Monoclinic Pd2NiAu3Sn6 from first principles

The starting structure is that of PdAuSn2 (P-3m1), with 1/3 of the Pd replaced by Ni in one ordered arrangement.

Method
We optimised the atoms and lattice with plane-wave r2SCAN in our DFT code, keeping the symmetry. We then ran the hybrid HSE06 (our DFT code) on the result. For comparison we relaxed it with PBEsol (our DFT code) and the machine-learned potential MACE-MPA-0.

Computing times, on virtual CPUs of a shared AMD EPYC server
Method | k-points | One run
r2SCAN (our DFT code) | 8×6×8 | 2.3 min on 2 CPUs
r2SCAN (VASP) | 8×6×8 | not given
PBEsol (our DFT code) | 8×6×8 | 1.9 min on 2 CPUs
r2SCAN (our DFT code, second run) | 8×6×8 | 90 s on 2 CPUs
OFR2 (VASP) | 8×6×8 | not given
HSE06 (our DFT code) | 8×6×8 | 91 s on 16 CPUs
MACE-MPA-0 | n/a | under 1 s on 1 CPU
One run is the wall time to compute the 12-atom cell from scratch, at fixed geometry with those k-points, plus any analysis of its bands, orbitals and charges, which differs between methods.

The properties listed below are for a state with no moment on Ni. HSE06 tends to make a metal's bands too wide and its moments too large, so a GGA is often nearer to measurement. The density of states is a broadened average over interpolated bands, and can be 20% or more from the value at the Fermi level itself.

Structure
The crystal is monoclinic, C2/m (No. 12), with a = 21.611 Å, b = 4.144 Å, c = 5.550 Å, β = 90.1°. Its sites are Ni 2a (0, 0, 0); Pd 4i (0.3317, 0, 0.003); Sn 4i (0.2228, 0, 0.754), 4i (0.4480, 0, 0.215), 4i (0.1075, 0, 0.218); Au 4i (0.3383, 0, 0.502), 2c (0, 0, 1/2).

Properties
Property | Method and value
Formation energy (eV/atom) | r2SCAN gives −0.279, PBEsol gives −0.349, MACE-MPA-0 gives −0.315
Volume per atom (Å³) | r2SCAN gives 20.71, PBEsol gives 20.35, MACE-MPA-0 gives 21.58
Bulk modulus (GPa) | PBEsol gives 108, MACE-MPA-0 gives 85
Density of states within 0.4 eV of E_F (states/eV per atom) | r2SCAN gives 0.37, HSE06 gives 0.30, PBEsol gives 0.40
Shear modulus (GPa) | PBEsol gives 31, MACE-MPA-0 gives 26
Debye temperature from elasticity (K) | PBEsol gives 210, MACE-MPA-0 gives 192
Highest phonon at Γ (cm⁻¹) | PBEsol gives 206, MACE-MPA-0 gives 196

It has no band gap in r2SCAN. It has none in HSE06 either.

Stability
At 0 K, PBEsol finds no imaginary vibration at the zone centre.